Tetragonal NaBaAgHfSe4 from first principles

This crystal was built from NaBaAgSnSe4 (I-4) by replacing Sn by Hf.

How was it computed?
We optimised the atoms and lattice with plane-wave r2SCAN in our DFT code, keeping the symmetry. For comparison we relaxed it with the hybrid HSE06 (our DFT code), PBEsol (our DFT code) and the machine-learned potential SevenNet-0.

Computing times, on virtual CPUs of a shared AMD EPYC server
Method | k-points | One run
r2SCAN (our DFT code) | 7×7×7 | 3.2 min on 1 CPU
PBEsol (our DFT code) | 7×7×7 | 2 min on 1 CPU
TM (VASP) | 7×7×7 | not given
r2SCAN+rVV10 (our DFT code) | 7×7×7 | 94 s on 1 CPU
HSE06 (our DFT code) | 7×7×7 | 79 s on 16 CPUs
HISS (our DFT code) | 7×7×7 | 68 s on 16 CPUs
SevenNet-0 | n/a | under 1 s on 1 CPU
One run is the wall time to compute the 8-atom cell from scratch, at fixed geometry with those k-points, plus any analysis of its bands, orbitals and charges, which differs between methods.

Where are the atoms?
The crystal is tetragonal, I-4 (No. 82), with a = 7.415 Å, c = 8.515 Å. Its sites are Na 2a (0, 0, 0); Se 8g (0.205, 0.309, 0.083); Ag 2b (0, 0, 1/2); Hf 2c (0, 1/2, 1/4); Ba 2d (1/2, 0, 1/4). Ag has 4 Se at 2.70 Å.

What does the calculation predict?
Band gap (eV): r2SCAN gives 1.94, HSE06 gives 2.41, PBEsol gives 1.40
Formation energy (eV/atom): r2SCAN gives −1.413, HSE06 gives −1.370, PBEsol gives −1.160, SevenNet-0 gives −1.222
Volume per atom (Å³): r2SCAN gives 29.26, HSE06 gives 29.48, PBEsol gives 28.06, SevenNet-0 gives 29.80
Harmonic-mean electron mass (m_e): r2SCAN gives 1.149, HSE06 gives 0.547
Harmonic-mean hole mass (m_e): r2SCAN gives 0.71, HSE06 gives 0.65
Highest TO phonon at Γ (cm⁻¹): r2SCAN gives 234, PBEsol gives 231, SevenNet-0 gives 210

In r2SCAN the gap is nearly direct; the valence edge is mainly Se p and Ag d.

What is known of its stability?
At 0 K, r2SCAN finds no imaginary vibration at the zone centre, though SevenNet-0 finds it unstable against strain.